Relaxed structures: In2Al3N5

Biaxial strain was applied to In2Al3N5 in the (001) plane. Positive strain is tensile. Indices refer to the conventional cell of the ordered crystal (C2/m). On the cubic axes of the simpler crystal in which Al and In aren't told apart, (001) is of the type {311}. The atoms and the rest of the lattice relaxed, so that the only stress is the imposed one.

In2Al3N5 (C2/m), unstable to distortion according to a learned potential, relaxed in r2SCAN (VASP):
{"group": "C2/m", "cell": {"a": 10.069, "b": 3.042, "c": 7.567, "beta": 119.2}, "sites": [["Al", "2d", 0, 0.5, 0.5], ["Al", "4i", 0.2074, 0.5, 0.3176], ["In", "4i", 0.0986, 0, 0.893], ["N", "2b", 0, 0.5, 0], ["N", "4i", 0.1081, 0, 0.4128], ["N", "4i", 0.1986, 0.5, 0.7672]]}

In2Al3N5 (C2/m), unstable to distortion according to a learned potential, relaxed in PBEsol (VASP):
{"group": "C2/m", "cell": {"a": 10.073, "b": 3.043, "c": 7.559, "beta": 119.3}, "sites": [["Al", "2d", 0, 0.5, 0.5], ["Al", "4i", 0.2055, 0.5, 0.3159], ["In", "4i", 0.0993, 0, 0.8932], ["N", "2b", 0, 0.5, 0], ["N", "4i", 0.1078, 0, 0.4127], ["N", "4i", 0.1991, 0.5, 0.7678]]}

In2Al3N5 (C2/m), -1% biaxial strain in the (001) plane, relaxed in r2SCAN (VASP):
{"group": "C2/m", "cell": {"a": 9.968, "b": 3.011, "c": 7.581, "beta": 118.46}, "sites": [["Al", "2d", 0, 0.5, 0.5], ["Al", "4i", 0.2078, 0.5, 0.3189], ["In", "4i", 0.0986, 0, 0.8919], ["N", "2b", 0, 0.5, 0], ["N", "4i", 0.1078, 0, 0.4129], ["N", "4i", 0.1985, 0.5, 0.7659]]}

In2Al3N5 (C2/m), -1% biaxial strain in the (001) plane, relaxed in PBEsol (VASP):
{"group": "C2/m", "cell": {"a": 9.973, "b": 3.013, "c": 7.572, "beta": 118.6}, "sites": [["Al", "2d", 0, 0.5, 0.5], ["Al", "4i", 0.2058, 0.5, 0.3171], ["In", "4i", 0.0993, 0, 0.8922], ["N", "2b", 0, 0.5, 0], ["N", "4i", 0.1075, 0, 0.4127], ["N", "4i", 0.1991, 0.5, 0.7666]]}

In2Al3N5 (C2/m), +1% biaxial strain in the (001) plane, relaxed in r2SCAN (VASP):
{"group": "C2/m", "cell": {"a": 10.17, "b": 3.072, "c": 7.561, "beta": 119.95}, "sites": [["Al", "2d", 0, 0.5, 0.5], ["Al", "4i", 0.207, 0.5, 0.3163], ["In", "4i", 0.0987, 0, 0.8939], ["N", "2b", 0, 0.5, 0], ["N", "4i", 0.1084, 0, 0.4128], ["N", "4i", 0.1985, 0.5, 0.7682]]}

In2Al3N5 (C2/m), +1% biaxial strain in the (001) plane, relaxed in PBEsol (VASP):
{"group": "C2/m", "cell": {"a": 10.174, "b": 3.074, "c": 7.552, "beta": 120.0}, "sites": [["Al", "2d", 0, 0.5, 0.5], ["Al", "4i", 0.2052, 0.5, 0.3148], ["In", "4i", 0.0993, 0, 0.8941], ["N", "2b", 0, 0.5, 0], ["N", "4i", 0.1082, 0, 0.4127], ["N", "4i", 0.199, 0.5, 0.7687]]}

In2Al3N5 (C2/m), +2% biaxial strain in the (001) plane, relaxed in r2SCAN (VASP):
{"group": "C2/m", "cell": {"a": 10.271, "b": 3.103, "c": 7.561, "beta": 120.7}, "sites": [["Al", "2d", 0, 0.5, 0.5], ["Al", "4i", 0.2067, 0.5, 0.3152], ["In", "4i", 0.0986, 0, 0.8948], ["N", "2b", 0, 0.5, 0], ["N", "4i", 0.1087, 0, 0.4127], ["N", "4i", 0.1984, 0.5, 0.7691]]}

In2Al3N5 (C2/m), +2% biaxial strain in the (001) plane, relaxed in PBEsol (VASP):
{"group": "C2/m", "cell": {"a": 10.275, "b": 3.104, "c": 7.552, "beta": 120.73}, "sites": [["Al", "2d", 0, 0.5, 0.5], ["Al", "4i", 0.2049, 0.5, 0.3137], ["In", "4i", 0.0992, 0, 0.8948], ["N", "2b", 0, 0.5, 0], ["N", "4i", 0.1085, 0, 0.4126], ["N", "4i", 0.1989, 0.5, 0.7695]]}

In2Al3N5 (C2/m), +2% biaxial strain in the (001) plane, other dimensions held, relaxed in r2SCAN (VASP):
{"group": "C2/m", "cell": {"a": 10.27, "b": 3.103, "c": 7.604, "beta": 119.69}, "sites": [["Al", "2d", 0, 0.5, 0.5], ["Al", "4i", 0.2087, 0.5, 0.3176], ["In", "4i", 0.0979, 0, 0.8937], ["N", "2b", 0, 0.5, 0], ["N", "4i", 0.1088, 0, 0.4128], ["N", "4i", 0.1975, 0.5, 0.7679]]}

In2Al3N5 (C2/m), +2% biaxial strain in the (001) plane, other dimensions held, relaxed in PBEsol (VASP):
{"group": "C2/m", "cell": {"a": 10.275, "b": 3.104, "c": 7.595, "beta": 119.79}, "sites": [["Al", "2d", 0, 0.5, 0.5], ["Al", "4i", 0.2066, 0.5, 0.3158], ["In", "4i", 0.0986, 0, 0.8939], ["N", "2b", 0, 0.5, 0], ["N", "4i", 0.1086, 0, 0.4126], ["N", "4i", 0.1981, 0.5, 0.7685]]}
